Relaxed structures: Al3NAs2

Films of Al3NAs2 with (100) faces were cut to different thicknesses. Each has the bulk's composition, and bare surfaces. Indices refer to the conventional cell of the ordered crystal (I-4m2). The in-plane lattice was held at the bulk's, and all atoms relaxed.

The (100) surface of Al3NAs2 (I-4m2), 3.8 Å film, relaxed in PBE (VASP):
12
Lattice="15.3933 0 0 0 3.7634 0 0 0 14.8801" pbc="T T F"
As 2.872 1.882 5.405
As 12.086 1.882 5.896
Al 1.527 0 6.019
Al 14.467 1.882 6.311
N 15.134 0 6.355
Al 11.638 0 7.305
Al 3.942 1.882 7.575
N 7.437 1.882 8.525
Al 6.771 0 8.569
Al 9.224 1.882 8.861
As 4.389 0 8.985
As 10.569 0 9.475

The (100) surface of Al3NAs2 (I-4m2), 5.6 Å film, relaxed in PBE (VASP):
18
Lattice="15.3933 0 0 0 3.7634 0 0 0 16.7602" pbc="T T F"
As 2.283 1.882 6.125
As 13.229 1.882 6.093
Al 6.906 0 6.792
Al 11.928 0 6.754
N 7.482 1.882 6.784
Al 1.053 0 6.916
As 5 0 8.38
As 10.086 0 8.38
N 15.249 0 8.38
Al 3.446 1.882 8.38
Al 8.505 1.882 8.38
Al 14.341 1.882 8.38
Al 1.053 0 9.844
Al 6.906 0 9.968
Al 11.928 0 10.007
N 7.482 1.882 9.976
As 2.283 1.882 10.635
As 13.229 1.882 10.667

The (100) surface of Al3NAs2 (I-4m2), 7.5 Å film, relaxed in PBE (VASP):
24
Lattice="15.3933 0 0 0 3.7634 0 0 0 18.6403" pbc="T T F"
As 2.02 1.882 6.106
As 13.302 1.882 6.248
Al 7.112 0 6.669
N 7.603 1.882 6.71
Al 12.017 0 6.962
Al 1.01 0 7.206
Al 3.613 1.882 7.982
As 5.133 0 8.084
Al 8.571 1.882 8.317
As 10.112 0 8.446
Al 14.321 1.882 8.535
N 15.242 0 8.679
N 7.546 1.882 9.961
Al 6.624 0 10.106
As 2.415 1.882 10.195
Al 0.874 0 10.323
As 12.83 1.882 10.557
Al 11.31 0 10.659
Al 8.707 1.882 11.434
Al 4.321 1.882 11.679
N 15.3 0 11.93
Al 14.809 1.882 11.971
As 5.605 0 12.392
As 9.716 0 12.534

The (100) surface of Al3NAs2 (I-4m2), 9.4 Å film, relaxed in PBE (VASP):
30
Lattice="15.3933 0 0 0 3.7634 0 0 0 20.5204" pbc="T T F"
As 2.21 1.882 6.12
As 13.251 1.882 6.06
Al 11.994 0 6.819
Al 7.105 0 6.874
N 7.559 1.882 6.945
Al 1.188 0 7.183
Al 3.616 1.882 8.168
As 5.124 0 8.255
As 10.069 0 8.308
Al 14.424 1.882 8.27
N 15.274 0 8.521
Al 8.542 1.882 8.559
Al 0.729 0 10.26
Al 6.593 0 10.26
Al 11.517 0 10.26
As 2.291 1.882 10.26
N 7.598 1.882 10.26
As 13.005 1.882 10.26
N 15.274 0 12
Al 8.542 1.882 11.962
As 10.069 0 12.213
As 5.124 0 12.265
Al 14.424 1.882 12.251
Al 3.616 1.882 12.353
Al 1.188 0 13.337
Al 7.105 0 13.646
N 7.559 1.882 13.576
Al 11.994 0 13.701
As 2.21 1.882 14.4
As 13.251 1.882 14.46
